LaLuPBi (R3m)

LaLuPBi was derived from LaLuSbBi (R3m; itself made from LaBi by substitution) by replacing Sb by P.

Method
VASP relaxed the cell in r2SCAN, with PBE PAW potentials (P, La, Lu, Bi_d), a 500 eV cutoff, Gaussian smearing of 0.1 eV. A copy was also relaxed with PBEsol (GPAW) and the machine-learned potential MACE-MPA-0.

Computing times, on virtual CPUs of a shared Intel Xeon server
Method | k-points | One run
r2SCAN (VASP) | 10×10×10 | not given
PBEsol (GPAW) | 10×10×10 | 5.6 min on 8 CPUs
rSCAN (VASP) | 10×10×10 | not given
MACE-MPA-0 | n/a | under 1 s on 1 CPU
One run is the wall time to compute the 4-atom cell from scratch, at fixed geometry with those k-points, plus any analysis of its bands, orbitals and charges, which differs between methods.

The formation energy's elemental references include orthorhombic P. The Fermi velocity is from interpolated bands, which at times puts it 10 to 20% too low. The density of states is a broadened average over interpolated bands, and can be 20% or more from the value at the Fermi level itself.

Structure
The crystal is trigonal (R3m). Its primitive cell in POSCAR format:
LaLuPBi
1.0
4.2902 0 0
-2.1451 -3.7154 0
0 2.4769 -7.1347
P La Lu Bi
1 1 1 1
Direct
0.4942 0.9884 0.4826
0.2405 0.481 0.7215
0.7588 0.5176 0.2764
0.0065 0.013 0.0195

Properties
Formation energy (eV/atom): r2SCAN gives −1.401, PBEsol gives −1.198, MACE-MPA-0 gives −1.196
Volume per atom (Å³): r2SCAN gives 28.43, PBEsol gives 27.27, MACE-MPA-0 gives 28.36
Bulk modulus (GPa): MACE-MPA-0 gives 67
Density of states at E_F (states/eV per atom): r2SCAN gives 0.15, PBEsol gives 0.25
Mean Fermi velocity (10⁵ m/s): r2SCAN gives 5.4, PBEsol gives 5.4

It has no band gap in r2SCAN, and the states at the Fermi level are mainly Bi p, La d and Lu d. Local-orbital PBEsol in the program CP2K has no result, as it failed a test of convergence.

Stability
At 0 K, MACE-MPA-0 finds no imaginary vibration in a supercell of 16 atoms.